Relaxed structures: MgYIr4

One point defect at a time was put into MgYIr4: Ir-on-Mg antisite; Mg-on-Ir antisite; Y-on-Ir antisite. The perfect cell has 24 atoms. Its lattice was held, and the atoms relaxed.

MgYIr4 (F-43m), relaxed in r2SCAN+SOC:
{"group": "F-43m", "cell": {"a": 7.437}, "sites": [["Ir", "16e", 0.1245, 0.1245, 0.3755], ["Mg", "4d", 0.25, 0.25, 0.75], ["Y", "4a", 0, 0, 0]]}

A neutral Ir-on-Mg antisite in MgYIr4 (F-43m), 24-atom cell, relaxed in r2SCAN:
{"group": "R3m", "cell": {"a": 10.515, "c": 12.878}, "sites": [["Ir", "3a", 0, 0, 0.2107], ["Ir", "3a", 0, 0, 0.6356], ["Ir", "9b", 0.0843, 0.1686, 0.7962], ["Ir", "9b", 0.1624, 0.0812, 0.4641], ["Ir", "9b", 0.1778, 0.3555, 0.9608], ["Ir", "18c", 0.0003, 0.2448, 0.1255], ["Mg", "9b", 0.0014, 0.5007, 0.2493], ["Y", "3a", 0, 0, 0.995], ["Y", "9b", 0.0071, 0.5035, 0.9998]]}

A neutral Ir-on-Mg antisite in MgYIr4 (F-43m), 24-atom cell, relaxed in PBEsol:
{"group": "R3m", "cell": {"a": 10.467, "c": 12.82}, "sites": [["Ir", "3a", 0, 0, 0.2141], ["Ir", "3a", 0, 0, 0.6347], ["Ir", "9b", 0.0842, 0.1684, 0.7963], ["Ir", "9b", 0.1627, 0.0813, 0.4634], ["Ir", "9b", 0.1776, 0.3552, 0.9604], ["Ir", "18c", 0.0005, 0.245, 0.1252], ["Mg", "9b", 0.0012, 0.5006, 0.2498], ["Y", "3a", 0, 0, 0.996], ["Y", "9b", 0.0067, 0.5033, 0.9998]]}

A neutral Ir-on-Mg antisite in MgYIr4 (F-43m), 24-atom cell, relaxed in r2SCAN+SOC:
{"group": "R3m", "cell": {"a": 10.517, "c": 12.881}, "sites": [["Ir", "3a", 0, 0, 0.2112], ["Ir", "3a", 0, 0, 0.6344], ["Ir", "9b", 0.0847, 0.1693, 0.7951], ["Ir", "9b", 0.1636, 0.0818, 0.465], ["Ir", "9b", 0.1763, 0.3526, 0.9606], ["Ir", "18c", 0, 0.2457, 0.1254], ["Mg", "9b", 0.0016, 0.5008, 0.2499], ["Y", "3a", 0, 0, 0.9948], ["Y", "9b", 0.0087, 0.5043, 0.0001]]}

A neutral Mg-on-Ir antisite in MgYIr4 (F-43m), 24-atom cell, relaxed in r2SCAN:
{"group": "R3m", "cell": {"a": 10.515, "c": 12.878}, "sites": [["Ir", "9b", 0.0021, 0.501, 0.6244], ["Ir", "9b", 0.0827, 0.1654, 0.7943], ["Ir", "9b", 0.1638, 0.0819, 0.4514], ["Ir", "18c", 0.0873, 0.4206, 0.7937], ["Mg", "3a", 0, 0, 0.2467], ["Mg", "3a", 0, 0, 0.6222], ["Mg", "9b", 0.1703, 0.3407, 0.5838], ["Y", "3a", 0, 0, 0.0025], ["Y", "9b", 0.0034, 0.5017, 0.0017]]}

A neutral Mg-on-Ir antisite in MgYIr4 (F-43m), 24-atom cell, relaxed in PBEsol:
{"group": "R3m", "cell": {"a": 10.467, "c": 12.82}, "sites": [["Ir", "9b", 0.0021, 0.501, 0.6245], ["Ir", "9b", 0.0827, 0.1654, 0.7947], ["Ir", "9b", 0.164, 0.082, 0.4514], ["Ir", "18c", 0.0866, 0.4199, 0.7935], ["Mg", "3a", 0, 0, 0.2468], ["Mg", "3a", 0, 0, 0.6224], ["Mg", "9b", 0.1703, 0.3405, 0.5836], ["Y", "3a", 0, 0, 0.0027], ["Y", "9b", 0.0036, 0.5018, 0.0016]]}

A neutral Mg-on-Ir antisite in MgYIr4 (F-43m), 24-atom cell, relaxed in r2SCAN+SOC:
{"group": "R3m", "cell": {"a": 10.517, "c": 12.881}, "sites": [["Ir", "9b", 0.0023, 0.5012, 0.6242], ["Ir", "9b", 0.0827, 0.1654, 0.7941], ["Ir", "9b", 0.1638, 0.0819, 0.4517], ["Ir", "18c", 0.0868, 0.42, 0.7936], ["Mg", "3a", 0, 0, 0.2468], ["Mg", "3a", 0, 0, 0.6222], ["Mg", "9b", 0.1702, 0.3405, 0.5839], ["Y", "3a", 0, 0, 0.0027], ["Y", "9b", 0.0035, 0.5017, 0.0017]]}

A neutral Y-on-Ir antisite in MgYIr4 (F-43m), 24-atom cell, relaxed in r2SCAN:
{"group": "R3m", "cell": {"a": 10.515, "c": 12.878}, "sites": [["Ir", "9b", 0.0054, 0.5027, 0.6244], ["Ir", "9b", 0.0843, 0.1687, 0.7951], ["Ir", "9b", 0.1663, 0.0832, 0.4456], ["Ir", "18c", 0, 0.2458, 0.1284], ["Mg", "3a", 0, 0, 0.2442], ["Mg", "9b", 0.175, 0.35, 0.5857], ["Y", "3a", 0, 0, 0.004], ["Y", "3a", 0, 0, 0.6201], ["Y", "9b", 0.0089, 0.5044, 0.0029]]}

A neutral Y-on-Ir antisite in MgYIr4 (F-43m), 24-atom cell, relaxed in PBEsol:
{"group": "R3m", "cell": {"a": 10.467, "c": 12.82}, "sites": [["Ir", "9b", 0.0048, 0.5024, 0.6247], ["Ir", "9b", 0.0842, 0.1684, 0.7956], ["Ir", "9b", 0.1663, 0.0832, 0.4466], ["Ir", "18c", 0.0869, 0.4202, 0.7946], ["Mg", "3a", 0, 0, 0.2444], ["Mg", "9b", 0.1742, 0.3484, 0.585], ["Y", "3a", 0, 0, 0.0038], ["Y", "3a", 0, 0, 0.6209], ["Y", "9b", 0.009, 0.5045, 0.0025]]}

A neutral Y-on-Ir antisite in MgYIr4 (F-43m), 24-atom cell, relaxed in r2SCAN+SOC:
{"group": "R3m", "cell": {"a": 10.517, "c": 12.881}, "sites": [["Ir", "9b", 0.0052, 0.5026, 0.6242], ["Ir", "9b", 0.0843, 0.1685, 0.7954], ["Ir", "9b", 0.1664, 0.0832, 0.446], ["Ir", "18c", 0.0001, 0.2466, 0.1282], ["Mg", "3a", 0, 0, 0.2445], ["Mg", "9b", 0.1749, 0.3497, 0.5856], ["Y", "3a", 0, 0, 0.0045], ["Y", "3a", 0, 0, 0.6202], ["Y", "9b", 0.0088, 0.5044, 0.0027]]}
